Relaxed structures: IrWO5

The amount of N in IrWO5 was varied, by putting it in place of one O atom (next to 2 W) in cells of 49, 28 and 14 atoms. In each cell the atoms and the lattice relaxed.

N substituting for O (next to 2 W) in IrWO5 (Amm2), 2.86% N, relaxed in r2SCAN:
49
Lattice="0.0277 7.8316 -3.7628 6.2103 -5.8735 -3.7166 -6.1549 -5.8735 -3.8077" pbc="T T T"
W -1.78 -3.922 -7.599
Ir -4.249 -1.962 -7.553
O -3.838 -0.001 -7.564
O -0.012 -7.831 -7.525
O -2.176 -5.886 -7.525
O 2.339 -5.873 -7.533
O 0 -3.92 -7.466
Ir 1.933 -3.916 -7.509
O -2.18 -1.95 -7.524
O 2.345 -1.956 -7.498
W 4.392 -1.947 -7.506
W -1.791 -0.011 -7.526
O -0.01 -0.003 -7.521
Ir 1.934 0.005 -7.515
O 4.003 -0.007 -7.514
O -2.175 1.953 -7.52
W 4.401 1.965 -7.432
O -1.871 -7.838 -5.651
O -4.236 -5.878 -5.674
O 4.286 -5.864 -5.659
O -4.263 -1.956 -5.673
O -1.886 -0.004 -5.664
O -4.283 1.958 -5.676
O -1.886 3.92 -5.652
O 1.919 -7.833 -5.632
O -1.897 -3.925 -5.611
O 1.946 -3.911 -5.63
O 4.312 -1.95 -5.618
O 1.944 0.013 -5.632
N 4.335 1.958 -5.612
O 1.944 3.904 -5.627
Ir -4.277 -5.872 -3.796
O 2.315 -5.873 -3.774
O -3.871 -3.916 -3.766
W -1.814 -3.92 -3.804
Ir -4.279 -1.958 -3.794
O -2.206 -1.958 -3.779
O -0.033 0.006 -3.782
O -2.203 1.964 -3.801
O -0.038 3.919 -3.767
O -0.033 -3.922 -3.744
Ir 1.912 -3.92 -3.748
O 3.979 -3.903 -3.75
O 2.322 -1.958 -3.745
W 4.364 -1.958 -3.73
W -1.814 0.005 -3.748
Ir 1.912 0.005 -3.749
O 2.315 1.958 -3.717
O -0.054 0.004 -0.059

N substituting for O (next to 2 W) in IrWO5 (Amm2), 2.86% N, relaxed in PBEsol:
49
Lattice="0.0277 7.8163 -3.7601 6.1987 -5.8621 -3.7144 -6.1433 -5.8621 -3.8053" pbc="T T T"
W -1.781 -3.916 -7.587
O -3.833 -0.001 -7.557
O -0.004 -7.816 -7.52
O -2.179 -5.874 -7.519
O 2.332 -5.862 -7.528
O 0.009 -3.912 -7.472
Ir 1.926 -3.908 -7.505
Ir -4.245 -1.959 -7.548
O 2.338 -1.952 -7.494
O -2.183 -1.947 -7.517
W 4.38 -1.942 -7.496
W -1.791 -0.012 -7.525
O -0.002 -0.004 -7.514
Ir 1.926 0.005 -7.509
O 3.988 -0.006 -7.51
O -2.178 1.948 -7.517
W 4.389 1.962 -7.435
O -4.224 -5.867 -5.67
O 4.285 -5.853 -5.651
O -4.251 -1.957 -5.669
O -1.876 -0.003 -5.657
O -4.264 1.954 -5.672
O -1.876 3.911 -5.651
O -1.861 -7.824 -5.647
O 1.92 -7.814 -5.628
O -1.887 -3.917 -5.612
O 1.947 -3.903 -5.627
O 4.31 -1.946 -5.615
O 1.949 0.008 -5.628
N 4.318 1.954 -5.609
O 1.949 3.9 -5.624
Ir -4.273 -5.862 -3.793
O 2.305 -5.862 -3.772
O 6.153 -5.858 -3.763
O -3.867 -3.908 -3.764
W -1.814 -3.913 -3.795
Ir -4.276 -1.954 -3.792
O -2.209 -1.954 -3.776
W -1.815 0.005 -3.752
O -0.025 0.007 -3.779
O -2.205 1.961 -3.796
O -0.029 3.912 -3.766
O -0.025 -3.915 -3.742
Ir 1.903 -3.914 -3.746
O 3.965 -3.896 -3.748
O 2.315 -1.954 -3.743
W 4.351 -1.954 -3.728
Ir 1.903 0.006 -3.746
O 2.305 1.954 -3.715

N substituting for O (next to 2 W) in IrWO5 (Amm2), 2.86% N, relaxed in HSE06:
49
Lattice="0.0276 7.816 -3.7442 6.1859 -5.8615 -3.6977 -6.1307 -5.8615 -3.7884" pbc="T T T"
W -1.774 -3.915 -7.561
O -0.017 -7.815 -7.487
O -2.166 -5.876 -7.488
O 2.332 -5.86 -7.497
Ir 1.931 -3.907 -7.473
Ir -4.224 -1.958 -7.512
O 2.336 -1.951 -7.465
O -2.172 -1.945 -7.489
W 4.375 -1.94 -7.47
O -3.822 -0.002 -7.521
W -1.783 -0.013 -7.486
O -0.016 -0.002 -7.487
Ir 1.934 0.005 -7.48
O 3.987 -0.008 -7.472
O -2.17 1.948 -7.485
O -0.004 -3.911 -7.434
W 4.383 1.963 -7.395
O -1.864 -7.821 -5.624
O 1.913 -7.813 -5.607
O -4.226 -5.868 -5.641
O 4.273 -5.853 -5.632
O -1.886 -3.915 -5.581
O 1.932 -3.901 -5.606
O -4.246 -1.956 -5.641
O 4.294 -1.948 -5.588
O -1.876 -0.003 -5.638
O 1.93 0.013 -5.606
O -4.258 1.954 -5.647
N 4.313 1.954 -5.584
O -1.876 3.911 -5.621
O 1.93 3.896 -5.597
Ir -4.254 -5.861 -3.775
O 2.307 -5.86 -3.76
O 6.127 -5.858 -3.751
W -1.806 -3.914 -3.787
Ir -4.255 -1.954 -3.775
O -2.201 -1.954 -3.76
O -0.04 0.009 -3.765
O -2.198 1.961 -3.779
O -3.854 -3.908 -3.744
O -0.04 -3.916 -3.723
Ir 1.912 -3.912 -3.73
O 3.965 -3.893 -3.729
O 2.313 -1.954 -3.727
W 4.346 -1.954 -3.712
W -1.807 0.006 -3.727
Ir 1.912 0.005 -3.729
O 2.307 1.953 -3.693
O -0.044 3.911 -3.745

N substituting for O (next to 2 W) in IrWO5 (Amm2), 5% N, relaxed in r2SCAN:
28
Lattice="-6.2222 -1.9554 3.7153 6.1667 -1.9554 3.8066 0 7.8224 0.0003" pbc="T T T"
N -1.902 0 1.867
O 1.84 0 1.894
O -1.944 3.911 1.866
O 1.873 3.911 1.895
Ir -4.338 -1.952 3.724
W -1.861 -0.001 3.693
Ir -4.334 1.952 3.732
O -2.272 1.961 3.75
O -3.937 3.912 3.71
O -2.273 -1.961 3.761
W 4.332 -1.955 3.848
O -3.928 0 3.76
O -0.08 -0.004 3.823
Ir 1.856 -0.003 3.78
O 3.922 0.005 3.773
O 2.257 1.955 3.801
W 4.326 1.955 3.775
O 6.107 1.951 3.814
W -1.869 3.912 3.766
O -0.088 3.916 3.753
Ir 1.86 3.915 3.773
O 3.923 3.906 3.785
O 2.267 5.867 3.751
O -1.988 3.906 5.588
O -1.989 0.006 5.666
O 1.869 -0.02 5.659
O 1.869 3.931 5.653
O -0.107 3.916 7.46

N substituting for O (next to 2 W) in IrWO5 (Amm2), 5% N, relaxed in PBEsol:
28
Lattice="-6.209 -1.952 3.7135 6.1536 -1.952 3.8046 0 7.8086 0.0002" pbc="T T T"
N -1.907 0 1.866
O 1.847 0 1.893
O -1.933 3.904 1.866
O 1.875 3.904 1.894
Ir -4.333 -1.948 3.722
W -1.862 -0.001 3.697
Ir -4.33 1.948 3.729
O -2.273 1.958 3.747
O -3.929 3.905 3.708
O 2.257 5.857 3.745
O -2.274 -1.958 3.757
W 4.319 -1.951 3.84
O -3.924 0 3.762
O -0.072 -0.005 3.81
Ir 1.849 -0.004 3.778
O 3.908 0.006 3.773
O 6.101 1.948 3.812
O 2.252 1.952 3.799
W 4.312 1.952 3.776
W -1.869 3.905 3.761
O -0.08 3.909 3.751
Ir 1.851 3.908 3.771
O 3.908 3.898 3.784
O -1.976 3.899 5.59
O -1.976 0.005 5.659
O 1.867 -0.022 5.655
O 1.867 3.927 5.65
O -0.099 3.909 7.467

N substituting for O (next to 2 W) in IrWO5 (Amm2), 5% N, relaxed in HSE06:
28
Lattice="-6.1989 -1.9511 3.6951 6.1437 -1.9511 3.7861 0 7.8052 0.0004" pbc="T T T"
N -1.901 0 1.856
O 1.842 0 1.884
O -1.939 3.903 1.856
O 1.866 3.903 1.884
O -2.266 -1.957 3.738
Ir -4.315 -1.948 3.704
O -3.913 0 3.739
W -1.854 -0.001 3.673
Ir -4.31 1.948 3.711
O -2.264 1.957 3.728
O -3.922 3.903 3.692
W -1.861 3.903 3.745
O -0.094 3.908 3.73
O 2.259 5.854 3.731
W 4.317 -1.95 3.827
O -0.085 -0.005 3.796
Ir 1.856 -0.003 3.759
O 3.905 0.006 3.756
O 6.078 1.947 3.796
O 2.249 1.951 3.778
W 4.31 1.951 3.755
Ir 1.861 3.906 3.753
O 3.907 3.897 3.766
O -1.978 0.005 5.638
O 1.856 -0.018 5.627
O -1.977 3.898 5.556
O 1.856 3.921 5.623
O -0.112 3.908 7.426

N substituting for O (next to 2 W) in IrWO5 (Amm2), 10% N, relaxed in r2SCAN:
14
Lattice="-0.0863 3.924 3.7248 0.0314 -3.924 3.7257 6.2534 -2.0556 0.0461" pbc="T T T"
O 4.293 -1.728 1.894
O 1.928 -0.045 1.877
Ir 1.923 -3.998 3.742
O 3.967 -3.933 3.689
O 6.179 -2.158 3.701
O 2.303 -2.028 3.716
Ir 1.864 -0.074 3.737
W 4.334 1.853 3.734
W 4.393 -2.071 3.781
O 3.907 -0.009 3.82
O 6.119 1.766 3.84
O 2.243 1.896 3.768
N 4.331 -1.898 5.62
O 1.801 -0.096 5.601

N substituting for O (next to 2 W) in IrWO5 (Amm2), 10% N, relaxed in PBEsol (doubtful: this method may have relaxed the cell to another structure than the given one):
14
Lattice="-0.0313 3.8946 3.7541 -0.024 -3.8946 3.7542 6.2058 -1.953 0.0457" pbc="T T T"
O 6.172 -1.959 0.087
O 4.219 -1.904 1.908
O 1.915 0.012 1.891
Ir 1.866 -3.899 3.769
O 3.913 -3.895 3.751
O 2.26 -1.952 3.755
W 4.352 -1.954 3.815
O 6.145 -1.959 3.758
Ir 1.863 -0.005 3.767
O 3.909 -0.001 3.816
O 2.257 1.943 3.787
W 4.348 1.94 3.758
O 1.827 -0.022 5.645
N 4.243 -1.97 5.663

N substituting for O (next to 2 W) in IrWO5 (Amm2), 10% N, relaxed in HSE06:
14
Lattice="-0.0888 3.9208 3.6995 0.0343 -3.9208 3.7004 6.2308 -2.0587 0.0459" pbc="T T T"
O 4.294 -1.738 1.882
O 1.906 -0.051 1.864
Ir 1.924 -3.999 3.716
O 3.949 -3.929 3.687
O 6.151 -2.168 3.693
O 2.295 -2.031 3.689
Ir 1.863 -0.078 3.712
W 4.315 1.846 3.706
O 2.233 1.89 3.745
W 4.376 -2.075 3.759
O 3.887 -0.008 3.771
O 6.089 1.753 3.798
N 4.309 -1.862 5.582
O 1.812 -0.099 5.564
